Relaxed structures: Ga5B3As8

In Ga5B3As8, every As atom was replaced by P or Sb. Each began in the structure of Ga5B3As8, and the atoms and the lattice relaxed within its symmetry.

Ga5B3As8 (R3m), relaxed in r2SCAN:
{"group": "R3m", "cell": {"a": 3.781, "c": 74.88}, "sites": [["As", "3a", 0, 0, 0.0913], ["As", "3a", 0, 0, 0.2173], ["As", "3a", 0, 0, 0.3436], ["As", "3a", 0, 0, 0.4697], ["As", "3a", 0, 0, 0.5957], ["As", "3a", 0, 0, 0.7217], ["As", "3a", 0, 0, 0.8477], ["As", "3a", 0, 0, 0.9652], ["B", "3a", 0, 0, 0.6233], ["B", "3a", 0, 0, 0.7493], ["B", "3a", 0, 0, 0.8754], ["Ga", "3a", 0, 0, 0.1239], ["Ga", "3a", 0, 0, 0.2499], ["Ga", "3a", 0, 0, 0.376], ["Ga", "3a", 0, 0, 0.502], ["Ga", "3a", 0, 0, 0.9979]]}

Ga5B3As8 (R3m), relaxed in PBEsol:
{"group": "R3m", "cell": {"a": 3.765, "c": 74.817}, "sites": [["As", "3a", 0, 0, 0.0912], ["As", "3a", 0, 0, 0.2173], ["As", "3a", 0, 0, 0.3436], ["As", "3a", 0, 0, 0.4697], ["As", "3a", 0, 0, 0.5958], ["As", "3a", 0, 0, 0.7218], ["As", "3a", 0, 0, 0.8479], ["As", "3a", 0, 0, 0.9651], ["B", "3a", 0, 0, 0.6233], ["B", "3a", 0, 0, 0.7494], ["B", "3a", 0, 0, 0.8755], ["Ga", "3a", 0, 0, 0.1238], ["Ga", "3a", 0, 0, 0.2498], ["Ga", "3a", 0, 0, 0.3759], ["Ga", "3a", 0, 0, 0.502], ["Ga", "3a", 0, 0, 0.9977]]}

Ga5B3P8 (R3m), relaxed in PBEsol:
{"group": "R3m", "cell": {"a": 3.6, "c": 71.728}, "sites": [["B", "3a", 0, 0, 0.6232], ["B", "3a", 0, 0, 0.7494], ["B", "3a", 0, 0, 0.8756], ["Ga", "3a", 0, 0, 0.1237], ["Ga", "3a", 0, 0, 0.2498], ["Ga", "3a", 0, 0, 0.376], ["Ga", "3a", 0, 0, 0.5021], ["Ga", "3a", 0, 0, 0.9975], ["P", "3a", 0, 0, 0.091], ["P", "3a", 0, 0, 0.2172], ["P", "3a", 0, 0, 0.3436], ["P", "3a", 0, 0, 0.4698], ["P", "3a", 0, 0, 0.5959], ["P", "3a", 0, 0, 0.7221], ["P", "3a", 0, 0, 0.8483], ["P", "3a", 0, 0, 0.9648]]}

Ga5B3Sb8 (R3m), relaxed in PBEsol:
{"group": "R3m", "cell": {"a": 4.079, "c": 81.096}, "sites": [["B", "3a", 0, 0, 0.1243], ["B", "3a", 0, 0, 0.2503], ["B", "3a", 0, 0, 0.3764], ["Ga", "3a", 0, 0, 0.0023], ["Ga", "3a", 0, 0, 0.4981], ["Ga", "3a", 0, 0, 0.6242], ["Ga", "3a", 0, 0, 0.7502], ["Ga", "3a", 0, 0, 0.8762], ["Sb", "3a", 0, 0, 0.0348], ["Sb", "3a", 0, 0, 0.1523], ["Sb", "3a", 0, 0, 0.2784], ["Sb", "3a", 0, 0, 0.4044], ["Sb", "3a", 0, 0, 0.5304], ["Sb", "3a", 0, 0, 0.6564], ["Sb", "3a", 0, 0, 0.7826], ["Sb", "3a", 0, 0, 0.9087]]}

Ga5B3P8 (R3m), held on the lattice of Ga5B3As8, relaxed in r2SCAN:
{"group": "R3m", "cell": {"a": 3.781, "c": 74.886}, "sites": [["B", "3a", 0, 0, 0.6227], ["B", "3a", 0, 0, 0.7488], ["B", "3a", 0, 0, 0.8749], ["Ga", "3a", 0, 0, 0.1241], ["Ga", "3a", 0, 0, 0.2502], ["Ga", "3a", 0, 0, 0.3763], ["Ga", "3a", 0, 0, 0.5025], ["Ga", "3a", 0, 0, 0.998], ["P", "3a", 0, 0, 0.0912], ["P", "3a", 0, 0, 0.2173], ["P", "3a", 0, 0, 0.3436], ["P", "3a", 0, 0, 0.4697], ["P", "3a", 0, 0, 0.5958], ["P", "3a", 0, 0, 0.7219], ["P", "3a", 0, 0, 0.848], ["P", "3a", 0, 0, 0.965]]}

Ga5B3P8 (R3m), held on the lattice of Ga5B3As8, relaxed in PBEsol:
{"group": "R3m", "cell": {"a": 3.765, "c": 74.816}, "sites": [["B", "3a", 0, 0, 0.125], ["B", "3a", 0, 0, 0.2511], ["B", "3a", 0, 0, 0.3773], ["Ga", "3a", 0, 0, 0.0021], ["Ga", "3a", 0, 0, 0.4975], ["Ga", "3a", 0, 0, 0.6237], ["Ga", "3a", 0, 0, 0.7499], ["Ga", "3a", 0, 0, 0.876], ["P", "3a", 0, 0, 0.0351], ["P", "3a", 0, 0, 0.1518], ["P", "3a", 0, 0, 0.278], ["P", "3a", 0, 0, 0.4041], ["P", "3a", 0, 0, 0.5302], ["P", "3a", 0, 0, 0.6564], ["P", "3a", 0, 0, 0.7828], ["P", "3a", 0, 0, 0.909]]}
